Relaxed structures: Ga4NAs3

In Ga4NAs3, one N atom in 4 was replaced by Si or P. All runs used one cell of 32 atoms, in which the atoms and the lattice relaxed.

Ga4NAs3 (Pm), relaxed in r2SCAN (our DFT code):
{"group": "Pm", "cell": {"a": 6.228, "b": 3.796, "c": 6.594, "beta": 90.38}, "sites": [["As", "1a", 0.1309, 0, 0.3354], ["As", "1a", 0.619, 0, 0.6828], ["As", "1b", 0.6329, 0.5, 0.1501], ["Ga", "1a", 0.0187, 0, 0.7055], ["Ga", "1a", 0.5186, 0, 0.3348], ["Ga", "1b", 0.0218, 0.5, 0.1231], ["Ga", "1b", 0.44, 0.5, 0.8329], ["N", "1b", 0.1222, 0.5, 0.8355]]}

Ga4NAs3 (Pm), relaxed in PBEsol (our DFT code):
{"group": "Pm", "cell": {"a": 6.215, "b": 3.782, "c": 6.596, "beta": 90.45}, "sites": [["As", "1a", 0.1301, 0, 0.3367], ["As", "1a", 0.6199, 0, 0.6836], ["As", "1b", 0.6332, 0.5, 0.1483], ["Ga", "1a", 0.0201, 0, 0.7077], ["Ga", "1a", 0.519, 0, 0.3357], ["Ga", "1b", 0.0226, 0.5, 0.1217], ["Ga", "1b", 0.4383, 0.5, 0.8318], ["N", "1b", 0.1209, 0.5, 0.8346]]}

Ga4NAs3 (Pm), relaxed in r2SCAN+rVV10 (our DFT code):
{"group": "Pm", "cell": {"a": 6.209, "b": 3.781, "c": 6.571, "beta": 90.41}, "sites": [["As", "1a", 0.1308, 0, 0.3359], ["As", "1a", 0.6196, 0, 0.683], ["As", "1b", 0.6329, 0.5, 0.1498], ["Ga", "1a", 0.0188, 0, 0.7058], ["Ga", "1a", 0.5187, 0, 0.3351], ["Ga", "1b", 0.0218, 0.5, 0.123], ["Ga", "1b", 0.4396, 0.5, 0.8325], ["N", "1b", 0.1217, 0.5, 0.8349]]}

Ga4NAs3 (Pm), relaxed in PBEsol0 (our DFT code):
{"group": "Pm", "cell": {"a": 6.177, "b": 3.76, "c": 6.541, "beta": 90.45}, "sites": [["As", "1a", 0.1306, 0, 0.3365], ["As", "1a", 0.6199, 0, 0.6833], ["As", "1b", 0.633, 0.5, 0.149], ["Ga", "1a", 0.0194, 0, 0.7067], ["Ga", "1a", 0.5191, 0, 0.335], ["Ga", "1b", 0.0222, 0.5, 0.1226], ["Ga", "1b", 0.4385, 0.5, 0.832], ["N", "1b", 0.1213, 0.5, 0.8349]]}

Ga4NAs3 (Pm), relaxed in HSE06 (our DFT code):
{"group": "Pm", "cell": {"a": 6.236, "b": 3.802, "c": 6.607, "beta": 90.41}, "sites": [["As", "1a", 0.1308, 0, 0.3358], ["As", "1a", 0.6191, 0, 0.6833], ["As", "1b", 0.633, 0.5, 0.1495], ["Ga", "1a", 0.0192, 0, 0.7061], ["Ga", "1a", 0.5191, 0, 0.3349], ["Ga", "1b", 0.0224, 0.5, 0.1223], ["Ga", "1b", 0.4387, 0.5, 0.8326], ["N", "1b", 0.1218, 0.5, 0.8354]]}

Ga4NAs3 (Pm), relaxed in LDA (CP2K):
{"group": "Pm", "cell": {"a": 6.18, "b": 3.757, "c": 6.556, "beta": 90.44}, "sites": [["As", "1a", 0.1302, 0, 0.3366], ["As", "1a", 0.6198, 0, 0.6832], ["As", "1b", 0.633, 0.5, 0.1484], ["Ga", "1a", 0.0198, 0, 0.7073], ["Ga", "1a", 0.5187, 0, 0.3356], ["Ga", "1b", 0.0221, 0.5, 0.1224], ["Ga", "1b", 0.4393, 0.5, 0.8317], ["N", "1b", 0.1211, 0.5, 0.8347]]}

Si substituting for N in Ga4NAs3 (Pm), 1 in 4, relaxed in r2SCAN (our DFT code):
32
Lattice="-6.3381 0 6.6635 6.3604 0 6.6849 -6.3492 7.6038 -0.0107" pbc="T T T"
N -5.579 5.655 1.107
Ga -6.311 7.359 2.045
As -2.467 3.862 2.157
As -5.519 3.831 4.377
Ga -3.116 7.569 4.377
Ga -3.101 0.007 4.459
Ga -3.101 3.795 4.459
As 0.817 3.889 4.476
As -5.532 7.517 4.465
Ga -6.337 1.901 5.582
As -2.2 1.901 5.629
As -8.689 5.69 5.686
As -2.339 5.715 5.697
Ga 0.23 1.901 5.827
Ga -6.235 5.682 5.896
Ga 0.115 5.724 5.907
N 0.844 1.901 7.749
Si -5.575 1.901 7.81
Ga -3.245 1.901 7.783
Ga 2.849 1.901 7.786
Ga -9.927 5.729 7.778
Ga -3.578 5.677 7.788
N -5.568 5.75 7.782
Ga 0.208 3.816 8.628
Ga -6.141 7.59 8.617
Ga -6.3 4.046 8.72
As -2.28 3.851 8.798
As -2.456 7.544 8.832
As -8.629 7.555 8.787
Ga -3.104 3.837 11.052
As -5.508 7.575 11.052
As -2.403 1.901 12.263

Si substituting for N in Ga4NAs3 (Pm), 1 in 4, relaxed in PBEsol (our DFT code):
32
Lattice="-6.329 0 6.6475 6.3551 0 6.6725 -6.342 7.5848 -0.0125" pbc="T T T"
N -5.577 5.639 1.108
Ga -6.309 7.326 2.038
As -2.463 3.858 2.148
As -5.513 3.823 4.364
As -5.53 7.494 4.447
Ga -3.111 7.546 4.357
Ga -3.093 0.008 4.453
Ga -3.093 3.784 4.453
As 0.812 3.884 4.459
Ga -6.329 1.896 5.572
As -2.186 1.896 5.627
As -8.675 5.673 5.68
As -2.333 5.704 5.692
Ga 0.246 1.896 5.815
Ga -6.224 5.664 5.887
Ga 0.118 5.713 5.899
N 0.847 1.896 7.739
Si -5.582 1.896 7.807
Ga -3.252 1.896 7.772
Ga 2.848 1.896 7.774
Ga -9.926 5.72 7.762
N -5.564 5.738 7.768
Ga -3.584 5.657 7.774
Ga 0.225 3.794 8.598
Ga -6.117 7.583 8.586
Ga -6.296 4.051 8.698
As -2.264 3.843 8.767
As -8.606 7.534 8.755
As -2.45 7.519 8.808
Ga -3.098 3.831 11.017
As -5.5 7.554 11.024
As -2.4 1.896 12.236

Si substituting for N in Ga4NAs3 (Pm), 1 in 4, relaxed in r2SCAN+rVV10 (our DFT code):
32
Lattice="-6.3183 0 6.6395 6.3419 0 6.6621 -6.3301 7.5716 -0.0113" pbc="T T T"
N -5.563 5.629 1.105
Ga -6.295 7.323 2.04
As -2.459 3.847 2.15
Ga -3.092 0.007 4.445
As -5.503 3.815 4.358
Ga -3.092 3.778 4.445
As -5.516 7.483 4.446
Ga -3.105 7.536 4.357
As 0.815 3.874 4.457
Ga -6.318 1.893 5.564
As -2.189 1.893 5.611
As -8.661 5.665 5.668
As -2.331 5.693 5.679
Ga 0.232 1.893 5.804
Ga -6.216 5.655 5.875
Ga 0.114 5.702 5.887
N 0.842 1.893 7.725
Si -5.563 1.893 7.789
Ga -3.238 1.893 7.757
Ga 2.843 1.893 7.761
Ga -9.899 5.707 7.75
N -5.552 5.728 7.756
Ga -3.569 5.65 7.761
Ga 0.212 3.793 8.594
Ga -6.118 7.565 8.582
Ga -6.284 4.035 8.691
As -2.266 3.835 8.765
As -8.596 7.523 8.753
As -2.447 7.51 8.801
Ga -3.094 3.821 11.008
As -5.492 7.543 11.009
As -2.396 1.893 12.22

Si substituting for N in Ga4NAs3 (Pm), 1 in 4, relaxed in HSE06 (our DFT code):
32
Lattice="-6.3453 0 6.6896 6.3693 0 6.7127 -6.3573 7.6066 -0.0115" pbc="T T T"
N -5.588 5.652 1.109
Ga -6.321 7.354 2.047
As -2.474 3.865 2.166
As -5.526 3.836 4.386
Ga -3.117 7.57 4.392
Ga -3.101 0.006 4.479
Ga -3.101 3.797 4.479
As 0.817 3.893 4.489
As -5.54 7.517 4.477
Ga -6.344 1.902 5.604
As -2.197 1.902 5.658
As -8.698 5.691 5.716
As -2.341 5.719 5.728
Ga 0.238 1.902 5.857
Ga -6.24 5.685 5.926
Ga 0.117 5.725 5.937
Si -5.586 1.902 7.841
Ga -3.248 1.902 7.818
N 0.847 1.902 7.78
Ga 2.85 1.902 7.822
Ga -9.947 5.731 7.811
Ga -3.589 5.679 7.823
N -5.576 5.758 7.81
Ga -6.142 7.595 8.643
Ga 0.215 3.814 8.655
Ga -6.309 4.056 8.748
As -2.278 3.855 8.831
As -8.636 7.555 8.82
As -2.462 7.545 8.868
Ga -3.105 3.84 11.093
As -5.514 7.574 11.087
As -2.408 1.902 12.317

Si substituting for N in Ga4NAs3 (Pm), 1 in 4, relaxed in LDA (CP2K):
32
Lattice="-6.2901 0 6.6056 6.3167 0 6.6311 -6.3034 7.5357 -0.0127" pbc="T T T"
N -5.543 5.603 1.1
Ga -6.27 7.285 2.026
As -2.446 3.833 2.135
As -5.479 3.797 4.337
Ga -3.093 7.498 4.331
Ga -3.075 0.009 4.424
Ga -3.075 3.759 4.424
As 0.809 3.858 4.431
As -5.495 7.445 4.418
Ga -6.29 1.884 5.54
As -2.176 1.884 5.593
As -8.623 5.637 5.643
As -2.32 5.667 5.655
Ga 0.24 1.884 5.774
Ga -6.188 5.627 5.845
Ga 0.115 5.676 5.858
Ga -3.233 1.884 7.726
N 0.842 1.884 7.69
Ga 2.838 1.884 7.726
Ga -3.557 5.621 7.725
Ga -9.86 5.683 7.713
N -5.53 5.7 7.719
Si -5.544 1.884 7.756
Ga 0.22 0 8.547
Ga 0.22 3.768 8.547
Ga -6.256 4.019 8.644
As -2.252 3.818 8.714
As -8.555 7.485 8.701
As -2.433 7.471 8.753
Ga -3.079 3.806 10.949
As -5.466 7.507 10.956
As -2.383 1.884 12.159

P substituting for N in Ga4NAs3 (Pm), 1 in 4, relaxed in r2SCAN (our DFT code):
32
Lattice="-6.2895 0 6.6375 6.3144 0 6.6613 -6.302 7.6673 -0.0119" pbc="T T T"
N -5.539 5.71 1.101
As -2.451 3.877 2.136
Ga -6.272 7.393 2.059
Ga -3.05 3.838 4.445
As -5.473 3.871 4.372
Ga -3.056 7.643 4.387
Ga -9.352 7.663 4.433
As 0.824 3.899 4.463
As -5.478 7.602 4.451
Ga -6.258 1.917 5.549
As -2.224 1.917 5.589
As -8.625 5.739 5.644
As -2.323 5.762 5.656
Ga 0.201 1.917 5.799
Ga -6.183 5.74 5.852
Ga 0.119 5.761 5.864
N 0.828 1.917 7.72
Ga -9.833 5.766 7.742
P -5.543 1.917 7.786
Ga -3.218 1.917 7.754
Ga 2.833 1.917 7.758
Ga -3.531 5.735 7.754
N -5.526 5.791 7.75
Ga 0.185 3.835 8.598
Ga -6.117 7.666 8.586
Ga -6.26 4.108 8.709
As -2.303 3.88 8.762
As -8.605 7.621 8.75
As -2.438 7.624 8.786
Ga -3.044 3.858 11.036
As -5.46 7.63 11.022
As -2.366 1.917 12.228

P substituting for N in Ga4NAs3 (Pm), 1 in 4, relaxed in PBEsol (our DFT code):
32
Lattice="-6.2715 0 6.6234 6.3048 0 6.6552 -6.2882 7.6528 -0.0159" pbc="T T T"
N -5.532 5.694 1.099
Ga -6.261 7.37 2.049
As -2.446 3.872 2.128
Ga -3.035 3.831 4.439
As -5.459 3.868 4.358
Ga -9.323 7.649 4.423
As -5.463 7.586 4.435
Ga -3.039 7.627 4.372
As 0.825 3.893 4.451
Ga -6.236 1.913 5.541
As -2.21 1.913 5.585
As -8.602 5.725 5.638
As -2.314 5.754 5.654
Ga 0.215 1.913 5.792
Ga -6.164 5.73 5.844
Ga 0.124 5.749 5.86
Ga -3.217 1.913 7.744
N 0.827 1.913 7.714
Ga -3.529 5.722 7.743
Ga -9.817 5.757 7.727
N -5.515 5.785 7.739
P -5.538 1.913 7.781
Ga 2.828 1.913 7.752
Ga 0.197 0.008 8.576
Ga 0.197 3.819 8.576
As -2.286 3.875 8.738
Ga -6.244 4.109 8.688
As -8.575 7.604 8.722
As -2.43 7.608 8.768
Ga -3.023 3.852 11.012
As -5.443 7.612 10.997
As -2.355 1.913 12.212

P substituting for N in Ga4NAs3 (Pm), 1 in 4, relaxed in r2SCAN+rVV10 (our DFT code):
32
Lattice="-6.2688 0 6.613 6.2961 0 6.639 -6.2824 7.637 -0.013" pbc="T T T"
N -5.523 5.684 1.098
As -2.441 3.862 2.128
Ga -6.254 7.36 2.052
Ga -3.04 3.822 4.429
As -5.456 3.857 4.353
As 0.822 3.884 4.445
Ga -9.322 7.633 4.416
As -5.46 7.571 4.432
Ga -3.045 7.612 4.368
Ga -6.238 1.909 5.53
As -2.215 1.909 5.57
As -8.597 5.715 5.625
As -2.314 5.74 5.638
Ga 0.203 1.909 5.777
Ga -6.164 5.716 5.831
Ga 0.119 5.739 5.844
Ga -3.21 1.909 7.728
N 0.825 1.909 7.696
Ga 2.826 1.909 7.733
Ga -9.804 5.745 7.714
Ga -3.521 5.711 7.727
N -5.509 5.771 7.724
P -5.529 1.909 7.763
Ga 0.189 0.004 8.563
Ga 0.189 3.815 8.563
As -2.289 3.865 8.729
Ga -6.241 4.096 8.678
As -8.571 7.59 8.715
As -2.428 7.593 8.754
Ga -3.031 3.843 10.994
As -5.442 7.599 10.979
As -2.357 1.909 12.186

P substituting for N in Ga4NAs3 (Pm), 1 in 4, relaxed in PBEsol0 (our DFT code):
32
Lattice="-6.2308 0 6.5631 6.2558 0 6.5869 -6.2433 7.6196 -0.0119" pbc="T T T"
N -5.492 5.673 1.083
Ga -6.224 7.338 2.028
As -2.433 3.853 2.119
As -5.42 3.849 4.308
Ga -3.014 3.814 4.415
As 0.818 3.873 4.4
Ga -9.257 7.615 4.403
As -5.426 7.556 4.388
Ga -3.017 7.595 4.353
Ga -6.194 1.905 5.468
As -2.205 1.905 5.535
As -8.544 5.701 5.59
As -2.301 5.728 5.602
Ga 0.201 1.905 5.717
Ga -6.123 5.707 5.772
Ga 0.12 5.723 5.784
N 0.816 1.905 7.627
P -5.499 1.905 7.697
Ga -3.187 1.905 7.686
Ga 2.804 1.905 7.683
Ga -9.748 5.732 7.669
Ga -3.504 5.697 7.681
N -5.48 5.756 7.658
Ga 0.182 0 8.491
Ga 0.182 3.81 8.491
Ga -6.211 4.091 8.603
As -2.274 3.857 8.667
As -8.517 7.572 8.655
As -2.421 7.576 8.694
Ga -3.005 3.835 10.928
As -5.408 7.581 10.883
As -2.343 1.905 12.099

P substituting for N in Ga4NAs3 (Pm), 1 in 4, relaxed in HSE06 (our DFT code):
32
Lattice="-6.2953 0 6.6505 6.322 0 6.676 -6.3087 7.6838 -0.0128" pbc="T T T"
N -5.547 5.721 1.102
As -2.455 3.886 2.139
Ga -6.279 7.403 2.06
As -5.478 3.881 4.378
Ga -9.357 7.679 4.443
Ga -3.055 7.658 4.395
Ga -3.049 3.846 4.456
As 0.825 3.907 4.471
As -5.484 7.619 4.458
Ga -6.262 1.921 5.559
As -2.223 1.921 5.602
As -8.634 5.75 5.659
As -2.325 5.776 5.672
Ga 0.207 1.921 5.815
Ga -6.186 5.754 5.867
Ga 0.122 5.772 5.88
N 0.829 1.921 7.736
P -5.553 1.921 7.802
Ga -3.223 1.921 7.77
Ga 2.832 1.921 7.775
Ga -3.541 5.747 7.771
Ga -9.849 5.778 7.759
N -5.533 5.805 7.766
Ga 0.189 3.843 8.612
Ga -6.119 7.683 8.6
Ga -6.265 4.123 8.723
As -2.303 3.889 8.777
As -8.612 7.636 8.764
As -2.441 7.64 8.803
As -5.465 7.645 11.041
Ga -3.042 3.867 11.059
As -2.369 1.921 12.255

P substituting for N in Ga4NAs3 (Pm), 1 in 4, relaxed in LDA (CP2K):
32
Lattice="-6.2352 0 6.5822 6.268 0 6.6135 -6.2516 7.6023 -0.0156" pbc="T T T"
N -5.499 5.656 1.092
Ga -6.225 7.327 2.037
As -2.432 3.846 2.117
As -5.427 3.842 4.331
Ga -3.024 7.578 4.346
Ga -3.018 3.805 4.412
As 0.82 3.868 4.423
As -5.431 7.536 4.408
Ga -9.27 7.598 4.396
Ga -6.2 1.901 5.505
As -2.199 1.901 5.551
As -8.553 5.687 5.602
As -2.302 5.716 5.618
Ga 0.209 1.901 5.75
Ga -6.131 5.691 5.804
Ga 0.121 5.712 5.819
P -5.503 1.901 7.729
Ga -3.195 1.901 7.698
N 0.823 1.901 7.665
Ga 2.818 1.901 7.704
Ga -9.755 5.719 7.68
N -5.483 5.747 7.69
Ga -3.504 5.685 7.695
Ga 0.193 0.008 8.524
Ga 0.193 3.793 8.524
Ga -6.209 4.077 8.635
As -2.274 3.85 8.686
As -8.526 7.554 8.67
As -2.415 7.557 8.715
Ga -3.007 3.826 10.943
As -5.41 7.562 10.929
As -2.34 1.901 12.135
